Relaxed structures: Mg2SiO4

A uniaxial stress strained Mg2SiO4 along [1-100]. Positive strain is tensile. The atoms and the rest of the lattice relaxed, so that the only stress is the imposed one.

Mg2SiO4 (P-3m1), relaxed in r2SCAN (VASP):
{"group": "P-3m1", "cell": {"a": 5.925, "c": 4.774}, "sites": [["Mg", "1a", 0, 0, 0], ["Mg", "3f", 0, 0.5, 0.5], ["O", "2d", "1/3", "2/3", 0.7341], ["O", "6i", 0.188, 0.376, 0.2234], ["Si", "2d", "1/3", "2/3", 0.0725]]}

Mg2SiO4 (P-3m1), -0.75% uniaxial strain along [1-100], relaxed in r2SCAN (VASP):
{"group": "C2/m", "cell": {"a": 10.186, "b": 5.943, "c": 4.778, "beta": 90.08}, "sites": [["Mg", "2a", 0, 0, 0], ["Mg", "2d", 0, 0.5, 0.5], ["Mg", "4f", 0.25, 0.25, 0.5], ["O", "4i", 0.1673, 0.5, 0.2657], ["O", "4i", 0.1866, 0, 0.2237], ["O", "8j", 0.0941, 0.2827, 0.7767], ["Si", "4i", 0.1673, 0.5, 0.9276]]}

Mg2SiO4 (P-3m1), -0.75% uniaxial strain along [1-100], relaxed in PBEsol (VASP):
{"group": "C2/m", "cell": {"a": 10.21, "b": 5.958, "c": 4.796, "beta": 90.08}, "sites": [["Mg", "2a", 0, 0, 0], ["Mg", "2d", 0, 0.5, 0.5], ["Mg", "4f", 0.25, 0.25, 0.5], ["O", "4i", 0.1673, 0.5, 0.2674], ["O", "4i", 0.1861, 0, 0.2234], ["O", "8j", 0.0939, 0.282, 0.777], ["Si", "4i", 0.1672, 0.5, 0.9284]]}

Mg2SiO4 (P-3m1), -1.5% uniaxial strain along [1-100], relaxed in r2SCAN (VASP):
{"group": "C2/m", "cell": {"a": 10.109, "b": 5.962, "c": 4.782, "beta": 90.14}, "sites": [["Mg", "2a", 0, 0, 0], ["Mg", "2d", 0, 0.5, 0.5], ["Mg", "4f", 0.25, 0.25, 0.5], ["O", "4i", 0.1679, 0.5, 0.2656], ["O", "4i", 0.1852, 0, 0.2241], ["O", "8j", 0.0942, 0.2833, 0.7768], ["Si", "4i", 0.1678, 0.5, 0.9277]]}

Mg2SiO4 (P-3m1), -1.5% uniaxial strain along [1-100], relaxed in PBEsol (VASP):
{"group": "C2/m", "cell": {"a": 10.133, "b": 5.977, "c": 4.8, "beta": 90.14}, "sites": [["Mg", "2a", 0, 0, 0], ["Mg", "2d", 0, 0.5, 0.5], ["Mg", "4f", 0.25, 0.25, 0.5], ["O", "4i", 0.1679, 0.5, 0.2672], ["O", "4i", 0.1847, 0, 0.2239], ["O", "8j", 0.0939, 0.2826, 0.7772], ["Si", "4i", 0.1678, 0.5, 0.9285]]}

Mg2SiO4 (P-3m1), -2.25% uniaxial strain along [1-100], relaxed in r2SCAN (VASP):
{"group": "C2/m", "cell": {"a": 10.032, "b": 5.981, "c": 4.786, "beta": 90.19}, "sites": [["Mg", "2a", 0, 0, 0], ["Mg", "2d", 0, 0.5, 0.5], ["Mg", "4f", 0.25, 0.25, 0.5], ["O", "4i", 0.1685, 0.5, 0.2654], ["O", "4i", 0.1839, 0, 0.2246], ["O", "8j", 0.0942, 0.284, 0.777], ["Si", "4i", 0.1683, 0.5, 0.9278]]}

Mg2SiO4 (P-3m1), -2.25% uniaxial strain along [1-100], relaxed in PBEsol (VASP):
{"group": "C2/m", "cell": {"a": 10.056, "b": 5.996, "c": 4.804, "beta": 90.19}, "sites": [["Mg", "2a", 0, 0, 0], ["Mg", "2d", 0, 0.5, 0.5], ["Mg", "4f", 0.25, 0.25, 0.5], ["O", "4i", 0.1685, 0.5, 0.267], ["O", "4i", 0.1834, 0, 0.2244], ["O", "8j", 0.0939, 0.2833, 0.7774], ["Si", "4i", 0.1683, 0.5, 0.9286]]}

Mg2SiO4 (P-3m1), -2.25% uniaxial strain along [1-100], other dimensions held, relaxed in r2SCAN (VASP):
{"group": "C2/m", "cell": {"a": 10.032, "b": 5.925, "c": 4.774, "beta": 90.0}, "sites": [["Mg", "2a", 0, 0, 0], ["Mg", "2d", 0, 0.5, 0.5], ["Mg", "4f", 0.25, 0.25, 0.5], ["O", "4i", 0.168, 0.5, 0.2658], ["O", "4i", 0.1844, 0, 0.2248], ["O", "8j", 0.0937, 0.2824, 0.777], ["Si", "4i", 0.1677, 0.5, 0.928]]}

Mg2SiO4 (P-3m1), -2.25% uniaxial strain along [1-100], other dimensions held, relaxed in PBEsol (VASP):
{"group": "C2/m", "cell": {"a": 10.056, "b": 5.94, "c": 4.792, "beta": 90.0}, "sites": [["Mg", "2a", 0, 0, 0], ["Mg", "2d", 0, 0.5, 0.5], ["Mg", "4f", 0.25, 0.25, 0.5], ["O", "4i", 0.168, 0.5, 0.2674], ["O", "4i", 0.184, 0, 0.2246], ["O", "8j", 0.0934, 0.2816, 0.7774], ["Si", "4i", 0.1677, 0.5, 0.9288]]}
